Relaxed structures: CdGa2O4

In CdGa2O4, a fraction x of the Cd atoms was replaced by Zn. Every composition used one cell of 14 atoms with 2 of these sites, and the atoms and the lattice relaxed.

CdGa2O4 (Fd-3m), relaxed in LDA (SIESTA):
{"group": "Fd-3m", "origin": 2, "cell": {"a": 8.569}, "sites": [["Cd", "8a", 0.125, 0.125, 0.125], ["Ga", "16d", 0, 0, 0.5], ["O", "32e", 0.0177, 0.0177, 0.7323]]}
